Relaxed structures: AlN

One point defect at a time was put into AlN: N vacancy; Al vacancy; Al interstitial. The perfect cell has 36 atoms. Its lattice was held, and the atoms relaxed.

A neutral N vacancy in AlN (P63mc), 36-atom cell, spin-polarized, relaxed in PBEsol (VASP):
{"group": "R3m", "cell": {"a": 9.341, "c": 14.951}, "sites": [["Al", "3a", 0, 0, 0.2762], ["Al", "3a", 0, 0, 0.6104], ["Al", "3a", 0, 0, 0.9441], ["Al", "9b", 0.1092, 0.2183, 0.1094], ["Al", "9b", 0.1102, 0.5551, 0.4433], ["Al", "9b", 0.1107, 0.2214, 0.4433], ["Al", "18c", 0.0002, 0.3331, 0.61], ["N", "3a", 0, 0, 0.4037], ["N", "3a", 0, 0, 0.7378], ["N", "9b", 0.111, 0.222, 0.5706], ["N", "9b", 0.1111, 0.2221, 0.2372], ["N", "9b", 0.1111, 0.5555, 0.5711], ["N", "18c", 0.0002, 0.3335, 0.0704]]}

A neutral Al interstitial in AlN (P63mc), 36-atom cell, spin-polarized, relaxed in PBEsol (VASP):
37
Lattice="4.6705 -2.6965 4.9836 0 -5.393 -4.9836 4.6705 2.6965 -4.9836" pbc="T T T"
N 6.228 -3.564 -8.101
N 4.656 -0.886 -8.106
N 3.14 -3.778 -7.278
N 4.844 0.96 -5.912
N 7.81 -4.377 -5.781
N 3.14 -1.765 -5.655
N 6.251 -1.769 -5.629
N 1.47 -4.497 -5.385
N 4.809 -4.497 -5.385
Al 3.14 -3.588 -5.185
Al 4.67 -0.802 -5.246
Al 6.333 -3.568 -4.985
Al 3.14 0.46 -3.726
N 3.14 -3.548 -3.162
N 7.81 -0.834 -3.186
N 1.664 -0.734 -3.214
N 4.615 -0.734 -3.214
N 4.721 -6.26 -3.117
N 6.294 -3.583 -3.122
Al 6.194 -1.749 -2.745
Al 7.81 -4.587 -2.57
Al 1.587 -4.447 -2.592
Al 4.692 -4.447 -2.592
Al 3.14 -1.821 -2.498
Al 4.909 0.925 -2.218
N 6.105 -1.736 -0.928
N 4.698 -4.466 -0.646
N 3.14 -1.722 -0.61
Al 7.81 -0.853 -0.546
Al 6.279 -3.499 -0.263
Al 3.14 -3.542 -0.111
Al 4.616 -6.264 -0.002
Al 1.524 -0.9 -0.012
Al 4.755 -0.9 -0.012
Al 4.755 -4.446 2.238
Al 3.14 -1.707 2.337
Al 6.04 -1.771 2.766
